Relaxed structures: Na4AgCl5

In Na4AgCl5, one Cl atom in 15 (site 3 of 3) was replaced by S, Se or Te. All runs used one cell of 30 atoms, in which the atoms and the lattice relaxed.

Na4AgCl5 (C2/m), relaxed in r2SCAN (VASP):
{"group": "C2/m", "cell": {"a": 6.825, "b": 19.682, "c": 3.953, "beta": 125.28}, "sites": [["Ag", "2a", 0, 0, 0], ["Cl", "2d", 0, 0.5, 0.5], ["Cl", "4h", 0, 0.0997, 0.5], ["Cl", "4h", 0, 0.3002, 0.5], ["Na", "4g", 0, 0.2001, 0], ["Na", "4g", 0, 0.401, 0]]}

Na4AgCl5 (C2/m), relaxed in PBE (VASP):
{"group": "C2/m", "cell": {"a": 6.946, "b": 19.979, "c": 4.022, "beta": 125.37}, "sites": [["Ag", "2a", 0, 0, 0], ["Cl", "2d", 0, 0.5, 0.5], ["Cl", "4h", 0, 0.0985, 0.5], ["Cl", "4h", 0, 0.3, 0.5], ["Na", "4g", 0, 0.1997, 0], ["Na", "4g", 0, 0.4013, 0]]}

S substituting for Cl (site 3 of 3) in Na4AgCl5 (C2/m), 1 in 15, spin-polarized, relaxed in r2SCAN (VASP):
{"group": "C2/m", "cell": {"a": 6.785, "b": 19.711, "c": 9.659, "beta": 90.87}, "sites": [["Ag", "2c", 0, 0, 0.5], ["Ag", "4i", 0.195, 0.5, 0.8478], ["Cl", "4g", 0, 0.2019, 0], ["Cl", "4g", 0, 0.4013, 0], ["Cl", "4i", 0.1409, 0.5, 0.3246], ["Cl", "8j", 0.163, 0.0981, 0.3353], ["Cl", "8j", 0.1658, 0.3003, 0.3339], ["Na", "4h", 0, 0.2004, 0.5], ["Na", "4h", 0, 0.4015, 0.5], ["Na", "8j", 0.1675, 0.0984, 0.8349], ["Na", "8j", 0.1684, 0.2999, 0.833], ["S", "2a", 0, 0, 0]]}

S substituting for Cl (site 3 of 3) in Na4AgCl5 (C2/m), 1 in 15, spin-polarized, relaxed in PBE (VASP):
{"group": "C2/m", "cell": {"a": 6.899, "b": 20.022, "c": 9.818, "beta": 91.02}, "sites": [["Ag", "2b", 0, 0.5, 0], ["Ag", "4i", 0.198, 0, 0.3498], ["Cl", "4h", 0, 0.0982, 0.5], ["Cl", "4h", 0, 0.2981, 0.5], ["Cl", "4i", 0.1305, 0, 0.8203], ["Cl", "8j", 0.1597, 0.4033, 0.8374], ["Cl", "8j", 0.1649, 0.1997, 0.8339], ["Na", "4g", 0, 0.0978, 0], ["Na", "4g", 0, 0.2994, 0], ["Na", "8j", 0.168, 0.4027, 0.3345], ["Na", "8j", 0.169, 0.1999, 0.3331], ["S", "2d", 0, 0.5, 0.5]]}

Se substituting for Cl (site 3 of 3) in Na4AgCl5 (C2/m), 1 in 15, spin-polarized, relaxed in r2SCAN (VASP):
{"group": "C2/m", "cell": {"a": 6.81, "b": 19.769, "c": 9.699, "beta": 90.87}, "sites": [["Ag", "2c", 0, 0, 0.5], ["Ag", "4i", 0.182, 0.5, 0.8412], ["Cl", "4g", 0, 0.2031, 0], ["Cl", "4g", 0, 0.4013, 0], ["Cl", "4i", 0.1452, 0.5, 0.3284], ["Cl", "8j", 0.1643, 0.0986, 0.3367], ["Cl", "8j", 0.1646, 0.2995, 0.3344], ["Na", "4h", 0, 0.2002, 0.5], ["Na", "4h", 0, 0.401, 0.5], ["Na", "8j", 0.1688, 0.3007, 0.8338], ["Na", "8j", 0.1704, 0.1015, 0.8301], ["Se", "2a", 0, 0, 0]]}

Se substituting for Cl (site 3 of 3) in Na4AgCl5 (C2/m), 1 in 15, spin-polarized, relaxed in PBE (VASP):
{"group": "C2/m", "cell": {"a": 6.924, "b": 20.083, "c": 9.87, "beta": 90.97}, "sites": [["Ag", "2b", 0, 0.5, 0], ["Ag", "4i", 0.1844, 0, 0.3428], ["Cl", "4h", 0, 0.098, 0.5], ["Cl", "4h", 0, 0.2969, 0.5], ["Cl", "4i", 0.1361, 0, 0.8246], ["Cl", "8j", 0.1612, 0.4028, 0.8387], ["Cl", "8j", 0.1638, 0.2004, 0.8342], ["Na", "4g", 0, 0.0983, 0], ["Na", "4g", 0, 0.2995, 0], ["Na", "8j", 0.1703, 0.1993, 0.3336], ["Na", "8j", 0.1705, 0.3999, 0.3302], ["Se", "2d", 0, 0.5, 0.5]]}

Te substituting for Cl (site 3 of 3) in Na4AgCl5 (C2/m), 1 in 15, spin-polarized, relaxed in r2SCAN (VASP):
{"group": "C2/m", "cell": {"a": 6.818, "b": 19.976, "c": 9.819, "beta": 90.81}, "sites": [["Ag", "2b", 0, 0.5, 0], ["Ag", "4i", 0.1687, 0, 0.3321], ["Cl", "4h", 0, 0.0986, 0.5], ["Cl", "4h", 0, 0.295, 0.5], ["Cl", "4i", 0.1488, 0, 0.8325], ["Cl", "8j", 0.1608, 0.2018, 0.8349], ["Cl", "8j", 0.1647, 0.3996, 0.8418], ["Na", "4g", 0, 0.0997, 0], ["Na", "4g", 0, 0.2992, 0], ["Na", "8j", 0.1726, 0.1982, 0.3343], ["Na", "8j", 0.1743, 0.3939, 0.3216], ["Te", "2d", 0, 0.5, 0.5]]}

Te substituting for Cl (site 3 of 3) in Na4AgCl5 (C2/m), 1 in 15, spin-polarized, relaxed in PBE (VASP):
{"group": "C2/m", "cell": {"a": 6.978, "b": 20.188, "c": 10.002, "beta": 91.72}, "sites": [["Ag", "2b", 0, 0.5, 0], ["Ag", "4i", 0.1714, 0, 0.338], ["Cl", "4h", 0, 0.1016, 0.5], ["Cl", "4h", 0, 0.2978, 0.5], ["Cl", "4i", 0.1345, 0, 0.8273], ["Cl", "8j", 0.1581, 0.4011, 0.8444], ["Cl", "8j", 0.1587, 0.202, 0.8349], ["Na", "4g", 0, 0.0993, 0], ["Na", "4g", 0, 0.2995, 0], ["Na", "8j", 0.1733, 0.1987, 0.3344], ["Na", "8j", 0.1808, 0.3955, 0.3191], ["Te", "2d", 0, 0.5, 0.5]]}
